Relaxed structures: AlB3N4

One point defect at a time was put into AlB3N4: B vacancy (site 1 of 3); B vacancy (site 3 of 3); N vacancy (site 1 of 4). The perfect cell has 32 atoms. Its lattice was held, and the atoms relaxed.

A neutral B vacancy (site 1 of 3) in AlB3N4 (Pm), 32-atom cell, spin-polarized, relaxed in rev-vdW-DF2 (VASP):
31
Lattice="3.4414 0 5.4212 -4.4614 5.2616 -0.3009 -4.4614 -5.2616 -0.3009" pbc="T T T"
N -3.783 -1.276 -0.146
N -3.783 1.276 -0.146
B -6.716 -1.343 0.053
B -6.716 1.343 0.053
B -2.225 -1.285 0.204
B -2.225 1.285 0.204
N -3.838 -3.736 0.303
N -3.838 3.736 0.303
N -6.344 -1.306 1.573
N -6.344 1.306 1.573
N -1.861 -1.328 1.717
N -1.861 1.328 1.717
B -0.321 -1.321 1.951
B -0.321 1.321 1.951
B -4.949 -1.292 2.098
B -4.949 1.292 2.098
N -4.43 -2.604 2.468
N -4.368 0 2.458
N -4.43 2.604 2.468
N -0.005 0 2.653
Al -2.643 -2.59 2.842
Al -2.548 0 2.825
Al -2.643 2.59 2.842
Al 1.732 0 3.151
N -2.512 -2.601 4.762
N -2.57 0 4.811
N -2.512 2.601 4.762
N 1.79 0 4.986
B -1.016 -2.551 5.108
B -1.031 0 5.065
B -1.016 2.551 5.108

A neutral B vacancy (site 3 of 3) in AlB3N4 (Pm), 32-atom cell, spin-polarized, relaxed in rev-vdW-DF2 (VASP):
31
Lattice="3.4414 0 5.4212 -4.4614 5.2616 -0.3009 -4.4614 -5.2616 -0.3009" pbc="T T T"
B -4.433 -0.039 -0.295
B -4.433 2.67 -0.295
N -3.702 -3.946 -0.17
N -3.69 -1.289 -0.087
B -6.679 1.315 -0.067
N -3.69 3.92 -0.087
B -6.625 -1.396 -0.042
N -4.089 1.315 0.247
B -2.164 -1.235 0.259
N -6.387 1.315 1.436
N -6.382 -1.359 1.494
B -4.871 1.315 1.718
N -1.92 -1.272 1.795
B -4.999 -1.343 2.042
N -1.935 1.315 2.047
B -0.538 -1.288 2.343
N -4.519 -0.025 2.437
B -0.576 1.315 2.441
N -4.519 2.656 2.437
N -4.439 -2.634 2.482
Al -2.643 -2.644 2.824
N 0.023 0.003 2.782
Al -2.77 -0.022 2.873
Al -2.77 2.653 2.873
Al 1.818 0.013 3.125
N -2.338 -2.479 4.648
B -5.373 -0.014 4.722
N -2.473 -0.025 4.77
N -2.473 2.656 4.77
N 2.124 -0.152 4.949
B -0.912 -2.617 5.023

A neutral N vacancy (site 1 of 4) in AlB3N4 (Pm), 32-atom cell, spin-polarized, relaxed in rev-vdW-DF2 (VASP):
31
Lattice="3.4414 0 5.4212 -4.4614 5.2616 -0.3009 -4.4614 -5.2616 -0.3009" pbc="T T T"
N -3.727 -3.963 -0.152
N -3.727 3.963 -0.152
N -3.752 -1.338 -0.07
N -3.752 1.338 -0.07
B -6.671 -1.285 -0.012
B -6.671 1.285 -0.012
B -2.292 -1.443 0.353
B -2.292 1.443 0.353
N -6.409 -1.297 1.535
N -6.409 1.297 1.535
N -1.915 -1.3 1.808
N -1.915 1.3 1.808
B -5.001 -1.319 1.994
B -5.001 1.319 1.994
B -0.497 -1.299 2.311
B -0.497 1.299 2.311
N -4.471 -2.63 2.416
N -4.425 0 2.387
N -4.471 2.63 2.416
Al -2.701 -2.644 2.84
Al -2.671 0 2.848
N 0.033 0 2.785
Al -2.701 2.644 2.84
Al 1.874 0 3.391
B -5.326 0 4.436
N -2.478 -2.648 4.783
N -2.457 0 4.787
N -2.478 2.648 4.783
B -0.967 -2.664 5.078
B -0.956 0 5.119
B -0.967 2.664 5.078
